Relaxed structures: AgCd2GaS4

In AgCd2GaS4, one S atom in 16 (site 3 of 3) was replaced by O, Te or Bi. All runs used one cell of 32 atoms, in which the atoms and the lattice relaxed.

O substituting for S (site 3 of 3) in AgCd2GaS4 (Pmn21), 1 in 16, relaxed in HSE06 (doubtful: the result may have an error that comes from the set-up or the analysis):
32
Lattice="0.0024 -6.8564 -6.5761 -0.0801 6.8713 -6.5917 8.2105 -0.0409 -6.5363" pbc="T T T"
S 8.188 -5.621 -14.095
S 5.96 -2.186 -13.89
S 3.953 0.987 -13.77
Ga 4.023 -1.211 -13.17
Cd 6.094 2.211 -13.168
Cd 6.095 -4.615 -13.107
S 4.02 -1.289 -10.877
S 3.98 5.496 -10.842
S 0.032 -0.834 -10.652
O 1.386 2.38 -10.729
S 6.261 -4.702 -10.578
S 6.413 2.267 -10.623
Ga 0.032 1.386 -10.011
Cd 6.128 -2.277 -9.858
Cd 1.876 4.369 -9.942
Cd 6.175 4.715 -9.853
Ag 4.081 -5.876 -9.753
Cd 1.95 -2.236 -9.757
Ag 4.566 0.857 -9.726
S -0.023 1.333 -7.705
S 2.146 4.604 -7.395
S 5.986 -2.23 -7.308
S 4.054 0.915 -7.281
S 2.153 -2.266 -7.224
Ag -0.033 -0.986 -6.595
Ag -0.048 5.748 -6.638
Ga 4.075 -1.251 -6.529
Cd 2.008 2.23 -6.521
Cd 1.981 -4.657 -6.261
S -0.006 -0.958 -4.024
S 1.944 2.205 -3.996
Ga 0.043 1.198 -3.262

O substituting for S (site 3 of 3) in AgCd2GaS4 (Pmn21), 1 in 16, relaxed in PBEsol (doubtful: the result may have an error that comes from the set-up or the analysis):
32
Lattice="-0.0046 -6.7948 -6.5204 -0.0602 6.8033 -6.5295 8.0717 -0.0282 -6.4851" pbc="T T T"
S 8.052 -5.589 -13.963
S 5.906 -2.16 -13.761
S 3.902 0.988 -13.704
Ga 3.962 -1.194 -13.063
Cd 6.004 2.198 -13.052
Cd 5.989 -4.566 -12.991
S 3.93 -1.237 -10.773
S 3.92 5.495 -10.73
S 0.03 -0.847 -10.597
O 1.429 2.329 -10.615
S 6.118 -4.642 -10.482
S 6.279 2.26 -10.532
Ga 0.044 1.354 -9.915
Cd 6.013 -2.23 -9.771
Cd 1.868 4.321 -9.846
Cd 6.078 4.68 -9.755
Ag 4.027 -5.815 -9.678
Cd 1.906 -2.231 -9.658
Ag 4.504 0.845 -9.646
S -0.014 1.267 -7.617
S 3.986 0.929 -7.259
S 2.082 4.571 -7.329
S 2.084 -2.245 -7.151
S 5.924 -2.194 -7.245
Ag -0.035 5.696 -6.573
Ga 4.008 -1.222 -6.479
Ag -0.027 -0.987 -6.53
Cd 1.973 2.221 -6.455
Cd 1.959 -4.619 -6.206
S -0.003 -0.962 -4.027
S 1.955 2.179 -3.955
Ga 0.047 1.177 -3.234

O substituting for S (site 3 of 3) in AgCd2GaS4 (Pmn21), 1 in 16, relaxed in r2SCAN (doubtful: the result may have an error that comes from the set-up or the analysis):
32
Lattice="-0.0004 -6.8387 -6.5791 -0.0644 6.8362 -6.5767 8.1769 -0.0384 -6.5382" pbc="T T T"
S 8.159 -5.613 -14.096
S 5.952 -2.182 -13.881
S 3.951 0.972 -13.782
Ga 4.014 -1.217 -13.166
Cd 6.082 2.191 -13.154
Cd 6.065 -4.613 -13.113
S 3.991 -1.275 -10.877
S 3.975 5.48 -10.834
S 0.045 -0.843 -10.665
O 1.426 2.332 -10.697
S 6.235 -4.683 -10.584
S 6.388 2.259 -10.613
Ga 0.047 1.359 -9.995
Cd 6.097 -2.257 -9.859
Cd 1.891 4.329 -9.926
Ag 4.088 -5.862 -9.759
Cd 6.166 4.706 -9.839
Cd 1.941 -2.245 -9.736
Ag 4.521 0.873 -9.74
S -0.012 1.308 -7.697
S 2.144 4.586 -7.387
S 5.964 -2.216 -7.312
S 4.028 0.911 -7.299
S 2.136 -2.27 -7.209
Ag -0.029 -0.991 -6.582
Ag -0.038 5.702 -6.633
Ga 4.054 -1.246 -6.533
Cd 2.001 2.219 -6.497
Cd 1.981 -4.664 -6.246
S 0.001 -0.96 -4.028
S 1.952 2.186 -3.98
Ga 0.047 1.186 -3.252

Te substituting for S (site 3 of 3) in AgCd2GaS4 (Pmn21), 1 in 16, relaxed in HSE06:
32
Lattice="0.0002 -6.9908 -6.6758 0.0243 7.0097 -6.6956 8.2761 0.0235 -6.7006" pbc="T T T"
S 8.208 -0.952 -17.449
Ga 8.172 1.195 -16.655
S 8.27 -5.69 -14.458
S 8.257 1.271 -14.367
S 4.2 0.928 -14.186
S 6.06 -2.273 -14.116
Ga 4.169 -1.215 -13.357
Cd 6.175 2.304 -13.362
Ag 8.268 5.976 -13.358
Cd 6.22 -4.7 -13.313
S 4.179 -1.309 -11.07
S 4.17 5.787 -11.084
S 6.317 -4.7 -10.757
S 8.255 -0.878 -10.794
Te 2.07 2.282 -10.786
S 6.372 2.309 -10.817
Ag 4.093 -5.837 -10.074
Cd 2.042 -2.221 -10.057
Ga 8.27 1.296 -10.074
Cd 6.268 -2.261 -9.978
Cd 6.184 4.713 -9.989
Ag 4.374 0.978 -9.921
Cd 2.072 4.934 -9.937
S 2.244 -2.221 -7.505
S 6.052 -2.258 -7.428
S 4.169 0.96 -7.377
S 2.23 4.78 -7.391
Cd 2.129 -4.694 -6.874
Ga 4.142 -1.224 -6.681
Ag 0.017 -1.144 -6.671
Cd 2.092 2.302 -6.708
S 1.895 2.31 -4.132

Te substituting for S (site 3 of 3) in AgCd2GaS4 (Pmn21), 1 in 16, relaxed in PBEsol:
32
Lattice="-0.001 -6.9207 -6.6053 0.0191 6.9448 -6.6305 8.1342 0.0238 -6.6291" pbc="T T T"
S 8.058 -0.947 -17.314
Ga 8.027 1.185 -16.488
S 8.126 -5.674 -14.291
S 8.114 1.223 -14.201
S 4.125 0.936 -14.082
S 5.993 -2.243 -13.964
Cd 6.12 -4.647 -13.162
Ga 4.095 -1.189 -13.221
Cd 6.066 2.292 -13.223
Ag 8.119 5.924 -13.222
S 4.094 5.772 -10.952
S 4.107 -1.27 -10.937
S 8.112 -0.879 -10.728
Te 2.069 2.265 -10.671
S 6.223 2.283 -10.701
S 6.167 -4.652 -10.634
Ag 4.013 -5.777 -9.964
Cd 1.995 -2.197 -9.953
Ga 8.128 1.279 -9.975
Cd 6.168 -2.237 -9.863
Cd 6.072 4.665 -9.881
Ag 4.311 0.944 -9.805
Cd 2.025 4.893 -9.825
S 2.161 -2.19 -7.425
S 5.987 -2.229 -7.34
S 4.101 0.964 -7.331
S 2.147 4.744 -7.305
Cd 2.089 -4.639 -6.8
Ga 4.067 -1.207 -6.609
Ag 0.011 -1.131 -6.607
Cd 2.053 2.288 -6.641
S 1.898 2.288 -4.09

Te substituting for S (site 3 of 3) in AgCd2GaS4 (Pmn21), 1 in 16, relaxed in r2SCAN:
32
Lattice="0.0001 -6.9673 -6.6638 0.0246 6.9921 -6.6898 8.2458 0.0268 -6.6919" pbc="T T T"
S 8.17 -0.937 -17.439
Ga 8.147 1.202 -16.633
S 8.239 -5.676 -14.442
S 8.228 1.258 -14.348
S 4.188 0.924 -14.186
S 6.045 -2.263 -14.092
Cd 6.204 -4.685 -13.28
Ga 4.154 -1.206 -13.339
Cd 6.151 2.301 -13.347
Ag 8.234 5.967 -13.342
S 4.166 -1.302 -11.058
S 4.153 5.791 -11.072
S 8.224 -0.865 -10.8
Te 2.081 2.277 -10.77
S 6.339 2.305 -10.804
S 6.287 -4.681 -10.729
Ag 4.068 -5.798 -10.062
Ga 8.237 1.299 -10.066
Cd 2.027 -2.201 -10.045
Cd 6.253 -2.242 -9.956
Cd 6.155 4.706 -9.972
Ag 4.378 0.957 -9.894
Cd 2.061 4.933 -9.919
S 2.23 -2.206 -7.496
S 6.038 -2.243 -7.411
S 4.156 0.961 -7.372
S 2.21 4.776 -7.376
Cd 2.125 -4.679 -6.865
Ag 0.017 -1.156 -6.669
Ga 4.126 -1.216 -6.668
Cd 2.083 2.298 -6.699
S 1.89 2.307 -4.127

Bi substituting for S (site 3 of 3) in AgCd2GaS4 (Pmn21), 1 in 16, spin-polarized, relaxed in HSE06:
32
Lattice="-0.0092 -7.0484 -6.7424 0.0887 6.9951 -6.6867 8.287 0.0304 -6.7631" pbc="T T T"
S 8.207 -1.027 -17.535
Ga 8.278 1.132 -16.731
S 8.274 -5.739 -14.611
S 8.289 1.203 -14.421
S 4.314 0.837 -14.344
S 6.088 -2.351 -14.193
Cd 6.218 2.276 -13.457
Cd 6.232 -4.781 -13.409
Ga 4.22 -1.262 -13.427
Ag 8.289 6.001 -13.369
S 4.178 -1.298 -11.128
S 4.227 5.809 -11.145
S 6.341 -4.719 -10.859
S 8.282 -0.897 -10.863
Bi 2.168 2.292 -10.868
S 6.391 2.318 -10.903
Ag 4.118 -5.854 -10.246
Ga 8.288 1.283 -10.158
Cd 2.042 -2.282 -10.127
Cd 6.289 -2.291 -10.062
Cd 6.201 4.711 -10.006
Ag 4.555 0.889 -9.913
Cd 2.182 4.943 -9.873
S 2.254 -2.29 -7.573
S 6.05 -2.263 -7.507
S 4.16 0.955 -7.435
S 2.266 4.81 -7.336
Cd 2.184 -4.819 -6.999
Ga 4.126 -1.255 -6.751
Ag 0.046 -1.224 -6.684
Cd 2.074 2.31 -6.742
S 1.893 2.313 -4.159

Bi substituting for S (site 3 of 3) in AgCd2GaS4 (Pmn21), 1 in 16, spin-polarized, relaxed in PBEsol:
32
Lattice="-0.0116 -6.9729 -6.6729 0.0775 6.9252 -6.6228 8.1351 0.0285 -6.6884" pbc="T T T"
S 8.031 -1.016 -17.399
Ga 8.144 1.132 -16.57
S 8.121 -5.72 -14.445
S 4.221 0.845 -14.252
S 8.128 1.158 -14.258
S 6.005 -2.32 -14.041
Cd 6.13 -4.726 -13.253
Ga 4.13 -1.232 -13.3
Cd 6.087 2.257 -13.319
Ag 8.111 5.948 -13.229
S 4.086 -1.263 -11.002
S 4.129 5.787 -11.013
S 8.128 -0.905 -10.803
S 6.238 2.289 -10.79
S 6.198 -4.663 -10.732
Bi 2.225 2.246 -10.731
Ag 4.042 -5.786 -10.146
Ga 8.14 1.26 -10.059
Cd 1.976 -2.258 -10.022
Cd 6.171 -2.259 -9.946
Cd 6.068 4.657 -9.895
Ag 4.5 0.84 -9.781
Cd 2.116 4.885 -9.765
S 2.155 -2.261 -7.491
S 5.971 -2.235 -7.417
S 4.087 0.958 -7.369
S 2.164 4.778 -7.25
Cd 2.135 -4.759 -6.902
Ga 4.036 -1.243 -6.676
Cd 2.024 2.302 -6.682
Ag 0.025 -1.204 -6.628
S 1.897 2.29 -4.122

Bi substituting for S (site 3 of 3) in AgCd2GaS4 (Pmn21), 1 in 16, spin-polarized, relaxed in r2SCAN:
32
Lattice="-0.0104 -7.0245 -6.7328 0.0905 6.9734 -6.6792 8.2488 0.0334 -6.7551" pbc="T T T"
S 8.158 -1.014 -17.523
Ga 8.262 1.137 -16.71
S 8.235 -5.725 -14.601
S 4.295 0.826 -14.355
S 8.251 1.183 -14.403
S 6.062 -2.349 -14.169
Cd 6.21 -4.777 -13.376
Ga 4.198 -1.255 -13.414
Cd 6.183 2.266 -13.448
Ag 8.236 5.998 -13.345
S 4.16 -1.288 -11.119
S 4.205 5.815 -11.134
S 8.247 -0.887 -10.874
S 6.354 2.312 -10.897
S 6.316 -4.696 -10.832
Bi 2.207 2.277 -10.841
Ag 4.098 -5.805 -10.247
Ga 8.249 1.283 -10.154
Cd 2.026 -2.266 -10.117
Cd 6.268 -2.269 -10.043
Cd 6.162 4.698 -9.985
Ag 4.556 0.869 -9.88
Cd 2.173 4.933 -9.855
S 2.234 -2.28 -7.566
S 6.027 -2.249 -7.492
S 4.14 0.954 -7.424
S 2.236 4.809 -7.316
Cd 2.174 -4.806 -6.977
Ga 4.101 -1.25 -6.739
Ag 0.038 -1.242 -6.685
Cd 2.057 2.311 -6.734
S 1.889 2.309 -4.156
